Relaxed structures: Sn5S6Se4

In Sn5S6Se4, one Sn atom in 10 (next to 6 S) was replaced by Al, Ga or In. All runs used one cell of 30 atoms, in which the atoms and the lattice relaxed.

Sn5S6Se4 (started in Cm), relaxed in HSE06+D3(BJ) (our DFT code):
30
Lattice="-6.664 1.8436 0.1801 0.0002 7.3755 0 0.5964 3.6876 -14.0263" pbc="T T T"
S -1.686 7.375 -12.847
S -1.686 11.063 -12.847
S -5.287 7.375 -12.28
S -5.287 11.063 -12.28
Sn -0.887 5.531 -11.266
Sn -0.887 9.219 -11.266
S -3.109 5.531 -10.004
S -3.109 9.219 -10.004
Se 0.064 3.687 -9.606
Se 0.064 7.375 -9.606
Sn -2.312 3.688 -8.394
Sn -2.312 7.375 -8.394
Se -4.691 3.688 -7.162
Se -4.691 7.375 -7.162
Se -1.404 5.531 -6.689
Se -1.404 9.219 -6.689
Sn -3.775 5.532 -5.461
Sn -3.774 9.219 -5.461
S -6.022 5.532 -4.213
S -6.022 9.219 -4.213
Se -2.853 3.688 -3.777
Se -2.853 7.375 -3.777
Sn -5.234 3.688 -2.609
Sn -5.234 7.375 -2.609
S -0.819 1.844 -1.596
S -0.819 5.532 -1.596
S -4.443 1.844 -1.014
S -4.442 5.532 -1.014
Sn -0.013 3.688 -0.005
Sn -0.013 7.376 -0.005

Sn5S6Se4 (started in Cm), relaxed in LDA (CP2K):
30
Lattice="-6.5773 1.8548 0.232 -0.0008 7.4164 -0.0002 0.6977 3.7084 -14.0426" pbc="T T T"
S -1.597 7.416 -12.859
S -1.597 11.125 -12.859
S -5.093 7.418 -12.242
S -5.094 11.126 -12.242
Sn -0.785 5.562 -11.271
Sn -0.786 9.27 -11.271
S -3.015 5.562 -10.002
S -3.015 9.27 -10.002
Se 0.173 3.708 -9.611
Se 0.172 7.417 -9.611
Sn -2.204 3.708 -8.382
Sn -2.204 7.417 -8.382
Se -4.598 3.708 -7.144
Se -4.599 7.417 -7.144
Se -1.302 5.563 -6.669
Se -1.303 9.271 -6.669
Sn -3.683 5.563 -5.433
Sn -3.683 9.271 -5.434
S -5.945 5.563 -4.178
S -5.946 9.271 -4.178
Se -2.761 3.709 -3.744
Se -2.762 7.417 -3.744
Sn -5.148 3.709 -2.567
Sn -5.148 7.417 -2.567
S -0.832 1.854 -1.604
S -0.832 5.562 -1.604
S -4.352 1.855 -0.964
S -4.352 5.564 -0.964
Sn -0.018 3.708 -0.005
Sn -0.018 7.416 -0.005

Al substituting for Sn (next to 6 S) in Sn5S6Se4 (Cm), 1 in 10, relaxed in r2SCAN+D3(BJ) (our DFT code):
30
Lattice="-6.7198 1.84 0.1695 0.0136 7.4068 0.0036 0.5795 3.698 -14.1883" pbc="T T T"
S -1.627 11.107 -13.053
S -1.727 7.404 -12.989
S -5.368 7.318 -12.524
S -5.359 11.158 -12.523
Sn -0.858 5.527 -11.487
Sn -0.848 9.277 -11.484
S -3.103 5.545 -10.141
S -3.095 9.261 -10.139
Se 0.084 3.697 -9.722
Se 0.088 7.397 -9.748
Sn -2.312 3.699 -8.533
Sn -2.297 7.402 -8.545
Se -4.718 3.693 -7.243
Se -4.707 7.393 -7.244
Se -1.437 5.553 -6.775
Se -1.425 9.25 -6.778
Sn -3.828 5.542 -5.465
Sn -3.812 9.248 -5.478
S -6.078 9.246 -4.26
S -6.084 5.547 -4.236
Se -2.905 3.685 -3.796
Se -2.898 7.401 -3.794
Sn -5.339 3.669 -2.574
Sn -5.33 7.417 -2.568
S -0.833 1.79 -1.54
S -0.825 5.621 -1.539
S -4.593 1.839 -0.973
S -4.485 5.541 -1.035
Sn -0.021 3.703 -0.01
Al -0.014 7.406 -0.01

Al substituting for Sn (next to 6 S) in Sn5S6Se4 (Cm), 1 in 10, relaxed in rVV10 (our DFT code) (doubtful: it relaxed to a cell whose proportions differ from the given one's by over 8%):
30
Lattice="-6.6201 1.9154 0.3022 -0.0096 7.6266 -0.0016 0.8359 3.8157 -14.4217" pbc="T T T"
S -1.405 11.442 -13.272
S -1.512 7.628 -13.189
S -4.998 7.558 -12.61
S -5.001 11.533 -12.613
Sn -0.625 5.696 -11.657
Sn -0.626 9.564 -11.658
S -2.924 5.716 -10.278
S -2.927 9.545 -10.278
Se 0.329 3.82 -9.865
Se 0.327 7.629 -9.898
Sn -2.11 3.821 -8.632
Sn -2.104 7.634 -8.648
Se -4.584 3.813 -7.291
Se -4.582 7.625 -7.294
Se -1.234 5.735 -6.831
Se -1.232 9.544 -6.835
Sn -3.698 5.722 -5.473
Sn -3.689 9.539 -5.491
S -5.996 5.728 -4.197
S -5.998 9.537 -4.226
Se -2.744 3.814 -3.764
Se -2.747 7.641 -3.767
Sn -5.223 3.794 -2.501
Sn -5.225 7.66 -2.501
S -0.851 1.831 -1.558
S -0.854 5.794 -1.562
S -4.475 1.916 -0.858
S -4.361 5.729 -0.939
Sn -0.027 3.814 -0.006
Al -0.031 7.627 -0.006

Al substituting for Sn (next to 6 S) in Sn5S6Se4 (Cm), 1 in 10, relaxed in HSE06+D3(BJ) (our DFT code):
30
Lattice="-6.5235 1.8477 0.2348 -0.0203 7.3164 -0.007 0.6937 3.6702 -13.988" pbc="T T T"
S -1.524 10.983 -12.877
S -1.602 7.327 -12.805
S -5.053 7.282 -12.265
S -5.06 11.078 -12.27
Sn -0.73 5.475 -11.319
Sn -0.735 9.182 -11.321
S -2.96 5.493 -9.987
S -2.968 9.165 -9.991
Se 0.213 3.678 -9.553
Se 0.2 7.33 -9.586
Sn -2.169 3.672 -8.388
Sn -2.171 7.332 -8.407
Se -4.566 3.675 -7.123
Se -4.573 7.328 -7.13
Se -1.321 9.16 -6.651
Se -1.317 5.508 -6.644
Sn -3.697 9.164 -5.369
Sn -3.698 5.502 -5.349
S -5.939 9.157 -4.169
S -5.929 5.504 -4.137
Se -2.761 3.671 -3.698
Se -2.768 7.341 -3.704
Sn -5.171 3.65 -2.482
Sn -5.176 7.358 -2.486
S -0.838 1.763 -1.52
S -0.844 5.546 -1.527
S -4.315 5.506 -0.97
S -4.401 1.85 -0.898
Sn -0.022 3.659 -0.01
Al -0.036 7.316 -0.017

Al substituting for Sn (next to 6 S) in Sn5S6Se4 (Cm), 1 in 10, relaxed in LDA (CP2K):
30
Lattice="-6.3817 1.8549 0.3331 -0.0018 7.4133 0.0032 0.8944 3.7003 -13.9435" pbc="T T T"
S -1.401 7.405 -12.757
S -1.306 11.114 -12.824
S -4.716 7.336 -12.128
S -4.717 11.19 -12.127
Sn -0.542 5.529 -11.249
Sn -0.541 9.285 -11.249
S -2.79 5.548 -9.927
S -2.788 9.266 -9.925
Se 0.382 3.702 -9.522
Se 0.38 7.407 -9.548
Sn -1.995 3.704 -8.318
Sn -1.986 7.412 -8.329
Se -4.388 3.7 -7.031
Se -4.383 7.406 -7.031
Se -1.127 5.564 -6.581
Se -1.121 9.267 -6.582
Sn -3.507 5.556 -5.279
Sn -3.498 9.267 -5.291
S -5.76 9.265 -4.06
S -5.759 5.561 -4.036
Se -2.592 3.703 -3.614
Se -2.592 7.42 -3.613
Sn -4.996 3.684 -2.392
Sn -4.996 7.438 -2.391
S -0.822 1.785 -1.522
S -0.824 5.627 -1.522
S -4.16 5.563 -0.857
S -4.263 1.854 -0.792
Sn -0.019 3.707 0.001
Al -0.025 7.414 0

Ga substituting for Sn (next to 6 S) in Sn5S6Se4 (Cm), 1 in 10, relaxed in r2SCAN+D3(BJ) (our DFT code):
30
Lattice="-6.7151 1.844 0.173 0.012 7.4171 0.003 0.585 3.7043 -14.2093" pbc="T T T"
S -1.649 11.123 -13.052
S -1.727 7.415 -13.005
S -5.354 7.357 -12.518
S -5.347 11.151 -12.517
Sn -0.86 5.538 -11.5
Sn -0.852 9.29 -11.498
S -3.099 5.555 -10.147
S -3.093 9.273 -10.146
Se 0.09 7.41 -9.761
Se 0.087 3.703 -9.737
Sn -2.291 7.414 -8.552
Sn -2.304 3.706 -8.543
Se -4.712 3.699 -7.251
Se -4.702 7.404 -7.253
Se -1.432 5.562 -6.786
Se -1.422 9.267 -6.788
Sn -3.824 5.552 -5.476
Sn -3.812 9.261 -5.487
S -6.075 9.261 -4.264
S -6.077 5.554 -4.244
Se -2.899 3.693 -3.807
Se -2.895 7.412 -3.806
Sn -5.331 3.678 -2.579
Sn -5.324 7.426 -2.576
S -0.837 1.815 -1.56
S -0.83 5.606 -1.559
S -4.561 1.843 -0.993
S -4.477 5.551 -1.038
Sn -0.022 3.708 -0.012
Ga -0.006 7.416 -0.004

Ga substituting for Sn (next to 6 S) in Sn5S6Se4 (Cm), 1 in 10, relaxed in rVV10 (our DFT code) (doubtful: it relaxed to a cell whose proportions differ from the given one's by over 8%):
30
Lattice="-6.6209 1.9253 0.3141 -0.0149 7.6474 -0.0029 0.8587 3.8282 -14.4329" pbc="T T T"
Ga 0.851 3.83 -14.424
S -1.428 11.475 -13.251
S -1.503 7.65 -13.195
S -4.978 7.627 -12.578
S -4.983 11.532 -12.582
Sn -0.618 5.719 -11.657
Sn -0.623 9.586 -11.659
S -2.91 5.737 -10.272
S -2.917 9.571 -10.273
Se 0.345 3.832 -9.871
Se 0.334 7.654 -9.896
Sn -2.091 3.833 -8.631
Sn -2.091 7.658 -8.643
Se -4.569 3.827 -7.292
Se -4.572 7.65 -7.295
Se -1.222 5.753 -6.83
Se -1.225 9.574 -6.834
Sn -3.688 5.743 -5.477
Sn -3.687 9.569 -5.491
S -5.985 5.745 -4.204
S -5.996 9.568 -4.224
Se -2.736 3.831 -3.768
Se -2.745 7.664 -3.77
Sn -5.218 3.815 -2.501
Sn -5.223 7.679 -2.503
S -0.857 1.872 -1.592
S -0.862 5.771 -1.597
S -4.438 1.926 -0.88
S -4.358 5.749 -0.935
Sn -0.036 3.825 -0.014

Ga substituting for Sn (next to 6 S) in Sn5S6Se4 (Cm), 1 in 10, relaxed in HSE06+D3(BJ) (our DFT code):
30
Lattice="-6.5167 1.8478 0.2426 -0.0159 7.3331 -0.0051 0.7103 3.6753 -13.9983" pbc="T T T"
S -1.531 11.006 -12.859
S -1.589 7.34 -12.811
S -5.031 7.316 -12.245
S -5.036 11.068 -12.25
Sn -0.723 5.487 -11.319
Sn -0.728 9.196 -11.321
S -2.948 5.505 -9.983
S -2.954 9.18 -9.985
Se 0.223 3.68 -9.56
Se 0.21 7.344 -9.588
Sn -2.155 3.677 -8.39
Sn -2.155 7.344 -8.403
Se -4.553 3.678 -7.122
Se -4.556 7.343 -7.126
Se -1.305 9.178 -6.651
Se -1.302 5.515 -6.646
Sn -3.683 5.511 -5.354
Sn -3.683 9.18 -5.368
S -5.922 9.176 -4.164
S -5.911 5.512 -4.138
Se -2.747 3.677 -3.704
Se -2.754 7.352 -3.708
Sn -5.154 3.66 -2.484
Sn -5.158 7.366 -2.486
S -0.835 1.791 -1.541
S -0.841 5.537 -1.546
S -4.301 5.515 -0.965
S -4.367 1.849 -0.916
Sn -0.022 3.667 -0.012
Ga -0.023 7.333 -0.012

Ga substituting for Sn (next to 6 S) in Sn5S6Se4 (Cm), 1 in 10, relaxed in LDA (CP2K):
30
Lattice="-6.3763 1.8587 0.3417 -0.0026 7.4254 0.0031 0.9113 3.7063 -13.9563" pbc="T T T"
Ga 0.89 11.133 -13.95
S -1.393 7.417 -12.766
S -1.319 11.131 -12.815
S -4.697 7.376 -12.111
S -4.697 11.184 -12.111
Sn -0.537 5.541 -11.255
Sn -0.537 9.297 -11.254
S -2.779 5.558 -9.927
S -2.78 9.28 -9.925
Se 0.387 7.42 -9.553
Se 0.392 3.708 -9.53
Sn -1.981 3.71 -8.321
Sn -1.975 7.424 -8.33
Se -4.372 3.706 -7.03
Se -4.369 7.419 -7.029
Se -1.112 5.573 -6.586
Se -1.109 9.283 -6.586
Sn -3.491 5.566 -5.282
Sn -3.485 9.282 -5.291
S -5.747 9.282 -4.058
S -5.742 5.569 -4.039
Se -2.576 3.71 -3.614
Se -2.58 7.431 -3.614
Sn -4.983 3.694 -2.391
Sn -4.984 7.448 -2.391
S -0.826 1.812 -1.544
S -0.826 5.612 -1.545
S -4.151 5.573 -0.854
S -4.232 1.859 -0.805
Sn -0.025 3.714 -0.003

In substituting for Sn (next to 6 S) in Sn5S6Se4 (Cm), 1 in 10, relaxed in r2SCAN+D3(BJ) (our DFT code) (doubtful):
30
Lattice="-6.709 1.8591 0.1904 0.0099 7.4701 0.0013 0.6169 3.7337 -14.3113" pbc="T T T"
S -1.709 7.467 -13.087
S -1.725 11.209 -13.039
S -5.322 7.502 -12.524
S -5.323 11.15 -12.52
Sn -0.861 9.343 -11.551
Sn -0.86 5.597 -11.549
S -3.089 5.608 -10.18
S -3.084 9.332 -10.176
Se 0.098 3.731 -9.81
Se 0.086 7.468 -9.81
Sn -2.282 3.735 -8.594
Sn -2.279 7.472 -8.585
Se -4.693 3.722 -7.294
Se -4.69 7.461 -7.287
Se -1.414 5.601 -6.839
Se -1.411 9.342 -6.833
Sn -3.808 5.593 -5.533
Sn -3.808 9.328 -5.526
S -6.039 5.593 -4.276
S -6.053 9.33 -4.279
Se -2.875 3.73 -3.872
Se -2.869 7.457 -3.866
Sn -5.28 3.719 -2.607
Sn -5.279 7.468 -2.61
S -0.819 1.911 -1.641
S -0.818 5.561 -1.639
S -4.444 1.855 -1.084
S -4.452 5.596 -1.041
Sn -0.017 3.735 -0.011
In -0.019 7.469 -0.008

In substituting for Sn (next to 6 S) in Sn5S6Se4 (Cm), 1 in 10, relaxed in rVV10 (our DFT code) (doubtful: it relaxed to a cell whose proportions differ from the given one's by over 8%):
30
Lattice="-6.6278 1.9381 0.3384 -0.0163 7.6943 -0.0039 0.9083 3.8533 -14.5149" pbc="T T T"
S -1.475 7.694 -13.265
S -1.496 11.55 -13.222
S -4.946 7.758 -12.555
S -4.963 11.523 -12.553
Sn -0.611 5.772 -11.692
Sn -0.626 9.63 -11.698
S -2.898 5.784 -10.294
S -2.906 9.622 -10.288
Se 0.36 3.855 -9.922
Se 0.332 7.706 -9.923
Sn -2.071 3.858 -8.667
Sn -2.082 7.708 -8.663
Se -4.556 3.849 -7.327
Se -4.564 7.7 -7.321
Se -1.206 5.787 -6.868
Se -1.214 9.638 -6.865
Sn -3.672 5.78 -5.521
Sn -3.683 9.627 -5.519
S -5.946 5.78 -4.224
S -5.972 9.628 -4.229
Se -2.71 3.864 -3.828
Se -2.716 7.704 -3.818
Sn -5.163 3.852 -2.517
Sn -5.175 7.714 -2.523
S -0.823 1.96 -1.671
S -0.837 5.73 -1.669
S -4.317 1.935 -0.959
S -4.333 5.79 -0.922
Sn -0.023 3.847 -0.008
In -0.034 7.695 -0.005

In substituting for Sn (next to 6 S) in Sn5S6Se4 (Cm), 1 in 10, relaxed in HSE06+D3(BJ) (our DFT code):
30
Lattice="-6.5255 1.8724 0.2693 -0.0268 7.3938 -0.0098 0.7622 3.7135 -14.0645" pbc="T T T"
S -1.559 7.404 -12.862
S -1.596 11.108 -12.821
S -5.001 7.482 -12.206
S -5.021 11.093 -12.209
Sn -0.712 5.556 -11.335
Sn -0.732 9.265 -11.344
S -2.934 5.569 -9.993
S -2.946 9.255 -9.991
Se 0.239 3.717 -9.603
Se 0.21 7.419 -9.608
Sn -2.132 3.717 -8.416
Sn -2.145 7.413 -8.41
Se -4.536 3.713 -7.145
Se -4.547 7.417 -7.143
Se -1.285 5.563 -6.677
Se -1.3 9.268 -6.677
Sn -3.669 5.567 -5.396
Sn -3.685 9.263 -5.394
S -5.879 5.563 -4.157
S -5.911 9.26 -4.167
Se -2.728 3.725 -3.753
Se -2.738 7.413 -3.748
Sn -5.111 3.712 -2.501
Sn -5.128 7.422 -2.508
S -0.812 1.887 -1.624
S -0.83 5.499 -1.625
S -4.262 1.871 -0.992
S -4.291 5.574 -0.953
Sn -0.021 3.696 -0.012
In -0.04 7.395 -0.015

In substituting for Sn (next to 6 S) in Sn5S6Se4 (Cm), 1 in 10, relaxed in LDA (CP2K):
30
Lattice="-6.3827 1.869 0.3635 -0.0002 7.4751 0.0039 0.9573 3.7298 -14.0362" pbc="T T T"
S -1.366 7.461 -12.831
S -1.382 11.207 -12.786
S -4.665 7.508 -12.087
S -4.673 11.166 -12.08
Sn -0.53 5.592 -11.288
Sn -0.536 9.342 -11.289
S -2.764 5.605 -9.947
S -2.765 9.333 -9.938
Se 0.408 3.729 -9.58
Se 0.389 7.47 -9.579
Sn -1.96 3.732 -8.356
Sn -1.961 7.473 -8.348
Se -4.358 3.727 -7.065
Se -4.357 7.47 -7.055
Se -1.095 5.605 -6.622
Se -1.094 9.347 -6.614
Sn -3.475 5.602 -5.326
Sn -3.475 9.341 -5.319
S -5.706 5.604 -4.062
S -5.723 9.343 -4.065
Se -2.554 3.741 -3.672
Se -2.553 7.47 -3.659
Sn -4.938 3.73 -2.411
Sn -4.941 7.483 -2.412
S -0.799 1.905 -1.625
S -0.804 5.569 -1.619
S -4.118 1.867 -0.884
S -4.129 5.611 -0.846
Sn -0.016 3.738 0
In -0.021 7.475 0.006
